Ge3SSe3Te2 (Cm)

Ge3SSe3Te2 was built from Pt3SSe3Te2 (Cm; itself made from PtSe2 by substitution) by replacing Pt by Ge.

Structure relaxed by rev-vdW-DF2 in the program VASP.

Computing times, on virtual CPUs of a shared AMD EPYC server
Method | k-points | One run
rev-vdW-DF2 (VASP) | 8×8×4 | 3.1 min on 12 CPUs
r2SCAN+rVV10 (VASP) | 8×8×4 | 7.2 min on 8 CPUs
One run is the wall time to compute the 9-atom cell from scratch, at fixed geometry with those k-points, plus any analysis of its bands, orbitals and charges, which differs between methods.

The cell's proportions changed by 39% as it relaxed. A machine-learned potential finds that this structure, once disturbed, distorts and gains at least 35 meV per atom. The formation energy's elemental references include the S8 molecule. The density of states is a broadened average over interpolated bands, and can be 20% or more from the value at the Fermi level itself.

Property | rev-vdW-DF2
Formation energy (eV/atom) | −0.079
Volume per atom (Å³) | 24.60
Density of states at E_F (states/eV per atom) | 0.39

It has no band gap in rev-vdW-DF2, and the states at the Fermi level are mainly Te p and Se p.

{"space_group": "Cm (No. 8)", "abc_angstrom": [14.605, 3.492, 9.002], "angles": [90, 105.32, 90], "sites": [["S", "2a", 0.0349, 0, 0.327], ["Se", "2a", 0.3546, 0, 0.9649], ["Se", "2a", 0.9728, 0, 0.7015], ["Se", "2a", 0.7053, 0, 0.6401], ["Te", "2a", 0.322, 0, 0.3481], ["Te", "2a", 0.643, 0, 0.0276], ["Ge", "2a", 0.9832, 0, 0.9883], ["Ge", "2a", 0.6444, 0, 0.3434], ["Ge", "2a", 0.3399, 0, 0.659]]}